Relaxed structures: Al2BN3

In Al2BN3, every Al atom was replaced by Sc or In. Each began in the structure of Al2BN3, and the atoms and the lattice relaxed within its symmetry.

Al2BN3 (P63mc), unstable to distortion according to a learned potential, relaxed in PBE (VASP):
{"group": "P6_3mc", "cell": {"a": 2.966, "c": 14.404}, "sites": [["Al", "2b", "1/3", "2/3", 0.3385], ["Al", "2b", "1/3", "2/3", 0.6596], ["B", "2b", "1/3", "2/3", 0.0076], ["N", "2b", "1/3", "2/3", 0.1132], ["N", "2b", "1/3", "2/3", 0.4708], ["N", "2b", "1/3", "2/3", 0.7902]]}

Sc2BN3 (P63mc), unstable to distortion according to a learned potential, relaxed in PBEsol (Quantum ESPRESSO):
{"group": "P6_3mc", "cell": {"a": 3.272, "c": 15.0}, "sites": [["B", "2b", "1/3", "2/3", 0.0116], ["N", "2b", "1/3", "2/3", 0.1075], ["N", "2b", "1/3", "2/3", 0.4811], ["N", "2b", "1/3", "2/3", 0.7892], ["Sc", "2b", "1/3", "2/3", 0.3408], ["Sc", "2b", "1/3", "2/3", 0.6499]]}

Sc2BN3 (P63mc), unstable to distortion according to a learned potential, relaxed in PBE (VASP):
{"group": "P6_3mc", "cell": {"a": 3.318, "c": 15.121}, "sites": [["B", "2b", "1/3", "2/3", 0.0125], ["N", "2b", "1/3", "2/3", 0.1075], ["N", "2b", "1/3", "2/3", 0.4809], ["N", "2b", "1/3", "2/3", 0.7891], ["Sc", "2b", "1/3", "2/3", 0.3406], ["Sc", "2b", "1/3", "2/3", 0.6495]]}

In2BN3 (P63mc), unstable to distortion according to a learned potential, relaxed in PBEsol (Quantum ESPRESSO):
{"group": "P6_3mc", "cell": {"a": 3.23, "c": 16.153}, "sites": [["B", "2b", "1/3", "2/3", 0.0104], ["In", "2b", "1/3", "2/3", 0.3463], ["In", "2b", "1/3", "2/3", 0.6582], ["N", "2b", "1/3", "2/3", 0.1006], ["N", "2b", "1/3", "2/3", 0.4777], ["N", "2b", "1/3", "2/3", 0.7868]]}

In2BN3 (P63mc), unstable to distortion according to a learned potential, relaxed in PBE (VASP):
{"group": "P6_3mc", "cell": {"a": 3.288, "c": 16.283}, "sites": [["B", "2b", "1/3", "2/3", 0.0111], ["In", "2b", "1/3", "2/3", 0.3459], ["In", "2b", "1/3", "2/3", 0.6576], ["N", "2b", "1/3", "2/3", 0.1006], ["N", "2b", "1/3", "2/3", 0.4778], ["N", "2b", "1/3", "2/3", 0.7869]]}
